Relaxed structures: MgSe

Shear strain was applied to MgSe between [11-20] and [1-100]. The strain is the decrease of the right angle between them, in hundredths of a radian. Only the atoms relaxed in the strained cells.

MgSe (P63mc), +1.2% shear strain between [11-20] and [1-100], relaxed in PBE (VASP):
{"group": "P2_1", "cell": {"a": 4.22, "b": 34.526, "c": 4.242, "beta": 119.48}, "sites": [["Mg", "2a", 0, 0.0003, 0.0034], ["Mg", "2a", 0.0002, 0.7, 0.9983], ["Mg", "2a", 0.3332, 0.3001, 0.6678], ["Mg", "2a", 0.3334, 0.5999, 0.6632], ["Mg", "2a", 0.3334, 0.9002, 0.6667], ["Se", "2a", 0.0001, 0.6248, 0.9992], ["Se", "2a", 0.0001, 0.9251, 0.0028], ["Se", "2a", 0.3332, 0.2249, 0.6657], ["Se", "2a", 0.3334, 0.5248, 0.6604], ["Se", "2a", 0.3334, 0.825, 0.6682]]}

MgSe (P63mc), +2.4% shear strain between [11-20] and [1-100], relaxed in PBE (VASP):
{"group": "P2_1", "cell": {"a": 4.198, "b": 34.526, "c": 4.242, "beta": 118.97}, "sites": [["Mg", "2a", 0, 0.0003, 0.0069], ["Mg", "2a", 0.0002, 0.7, 0.9965], ["Mg", "2a", 0.3332, 0.3001, 0.6688], ["Mg", "2a", 0.3335, 0.5999, 0.6594], ["Mg", "2a", 0.3335, 0.9002, 0.667], ["Se", "2a", 0, 0.9251, 0.0058], ["Se", "2a", 0, 0.1248, 0.0019], ["Se", "2a", 0.3333, 0.2249, 0.665], ["Se", "2a", 0.3333, 0.825, 0.6698], ["Se", "2a", 0.3335, 0.5248, 0.654]]}

MgSe (P63mc), +3.6% shear strain between [11-20] and [1-100], relaxed in PBE (VASP):
{"group": "P2_1", "cell": {"a": 4.176, "b": 34.526, "c": 4.243, "beta": 118.44}, "sites": [["Mg", "2a", 0.001, 0.7, 0.9854], ["Mg", "2a", 0.0015, 0.5003, 0.9709], ["Mg", "2a", 0.3329, 0.9002, 0.6812], ["Mg", "2a", 0.3331, 0.3001, 0.6668], ["Mg", "2a", 0.3348, 0.5999, 0.638], ["Se", "2a", 0.0009, 0.4251, 0.9771], ["Se", "2a", 0.0011, 0.6248, 0.9796], ["Se", "2a", 0.3327, 0.2249, 0.6728], ["Se", "2a", 0.3331, 0.825, 0.675], ["Se", "2a", 0.3353, 0.5248, 0.6292]]}
